Relaxed structures: In3PAsSb

Films of In3PAsSb with (100) faces were cut to different thicknesses. Each has the bulk's composition, and bare surfaces. Indices refer to the conventional cell of the ordered crystal (Imm2). On the tetragonal axes of the simpler crystal in which P and As aren't told apart, (100) is of the type {100}. The in-plane lattice was held at the bulk's, and all atoms relaxed.

The (100) surface of In3PAsSb (Imm2), 4.4 Å film, relaxed in r2SCAN (VASP):
12
Lattice="18.5333 0 0 0 4.3819 0 0 0 15.1816" pbc="T T F"
Sb 2.022 0 5.433
As 13.794 0 6.25
In 2.991 2.191 6.856
In 15.066 2.191 6.968
In 18.294 0 7.071
P 8.067 0 7.207
P 17.334 2.191 7.974
In 9.027 2.191 8.111
In 5.8 0 8.214
In 12.257 0 8.325
As 4.527 2.191 8.932
Sb 11.289 2.191 9.748

The (100) surface of In3PAsSb (Imm2), 4.4 Å film, relaxed in PBEsol (GPAW):
12
Lattice="18.4013 0 0 0 4.3519 0 0 0 15.1816" pbc="T T F"
Sb 1.996 0 5.447
As 13.702 0 6.251
In 2.96 2.176 6.865
In 14.966 2.176 6.999
In 18.164 0 7.096
P 8.018 0 7.154
P 17.218 2.176 8.028
In 8.963 2.176 8.086
In 5.765 0 8.182
In 12.161 0 8.316
As 4.501 2.176 8.931
Sb 11.196 2.176 9.734

The (100) surface of In3PAsSb (Imm2), 6.5 Å film, relaxed in r2SCAN (VASP):
18
Lattice="18.5333 0 0 0 4.3819 0 0 0 17.3633" pbc="T T F"
Sb 1.428 0 6.085
As 14.054 0 6.276
P 7.592 0 6.376
In 2.926 2.191 6.878
In 8.84 2.191 6.86
In 15.363 2.191 6.919
In 0.153 0 8.682
In 6.402 0 8.682
In 12.834 0 8.682
As 4.853 2.191 8.682
Sb 11.033 2.191 8.682
P 17.222 2.191 8.682
In 15.363 2.191 10.444
In 2.926 2.191 10.485
In 8.84 2.191 10.503
P 7.592 0 10.987
As 14.054 0 11.087
Sb 1.428 0 11.279

The (100) surface of In3PAsSb (Imm2), 6.5 Å film, relaxed in PBEsol (GPAW):
18
Lattice="18.4013 0 0 0 4.3519 0 0 0 17.3633" pbc="T T F"
Sb 1.407 0 6.099
As 13.939 0 6.274
P 7.534 0 6.374
In 2.893 2.176 6.905
In 8.779 2.176 6.888
In 15.247 2.176 6.942
In 0.167 0 8.682
In 6.379 0 8.682
In 12.76 0 8.682
As 4.829 2.176 8.682
Sb 10.967 2.176 8.682
P 17.11 2.176 8.682
In 15.247 2.176 10.421
In 2.893 2.176 10.458
In 8.779 2.176 10.475
P 7.534 0 10.99
As 13.939 0 11.089
Sb 1.407 0 11.264

The (100) surface of In3PAsSb (Imm2), 8.7 Å film, relaxed in r2SCAN (VASP):
24
Lattice="18.5333 0 0 0 4.3819 0 0 0 19.5449" pbc="T T F"
Sb 1.475 0 6.185
As 14.226 0 6.157
P 7.409 0 6.334
In 8.644 2.191 6.832
In 15.393 2.191 7.048
In 2.873 2.191 7.17
In 12.665 0 8.3
Sb 10.918 2.191 8.476
In 6.297 0 8.641
In 0.064 0 8.659
P 17.172 2.191 8.848
As 4.797 2.191 8.929
As 14.064 0 10.616
P 7.905 0 10.697
In 9.33 2.191 10.886
In 15.564 2.191 10.904
Sb 1.652 0 11.069
In 3.398 2.191 11.245
In 12.139 0 12.375
In 6.127 0 12.497
In 17.911 0 12.713
P 16.676 2.191 13.211
As 4.96 2.191 13.388
Sb 10.741 2.191 13.36

The (100) surface of In3PAsSb (Imm2), 8.7 Å film, relaxed in PBEsol (GPAW):
24
Lattice="18.4013 0 0 0 4.3519 0 0 0 19.5449" pbc="T T F"
Sb 1.464 0 6.203
As 14.123 0 6.153
P 7.345 0 6.347
In 8.575 2.176 6.874
In 15.277 2.176 7.076
In 2.839 2.176 7.21
In 12.577 0 8.294
Sb 10.845 2.176 8.49
In 0.076 0 8.665
In 6.259 0 8.656
P 17.063 2.176 8.854
As 4.764 2.176 8.953
As 13.965 0 10.592
P 7.862 0 10.691
In 9.277 2.176 10.88
In 15.459 2.176 10.889
Sb 1.645 0 11.055
In 3.377 2.176 11.251
In 12.04 0 12.335
In 6.076 0 12.469
In 17.776 0 12.67
P 16.545 2.176 13.198
Sb 10.665 2.176 13.342
As 4.922 2.176 13.392

The (100) surface of In3PAsSb (Imm2), 10.9 Å film, relaxed in r2SCAN (VASP):
30
Lattice="18.5333 0 0 0 4.3819 0 0 0 21.7265" pbc="T T F"
Sb 1.443 0 6.034
As 13.983 0 6.29
P 7.505 0 6.403
In 8.727 2.191 6.884
In 2.856 2.191 6.991
In 15.22 2.191 7.043
In 18.528 0 8.496
In 12.677 0 8.615
Sb 10.928 2.191 8.613
In 6.328 0 8.687
As 4.821 2.191 8.715
P 17.121 2.191 8.711
Sb 1.558 0 10.863
P 7.752 0 10.863
As 14.14 0 10.863
In 3.284 2.191 10.863
In 9.199 2.191 10.863
In 15.69 2.191 10.863
In 6.328 0 13.039
As 4.821 2.191 13.011
P 17.121 2.191 13.016
In 12.677 0 13.111
Sb 10.928 2.191 13.114
In 18.528 0 13.23
In 2.856 2.191 14.735
In 15.22 2.191 14.684
In 8.727 2.191 14.843
P 7.505 0 15.323
As 13.983 0 15.436
Sb 1.443 0 15.692
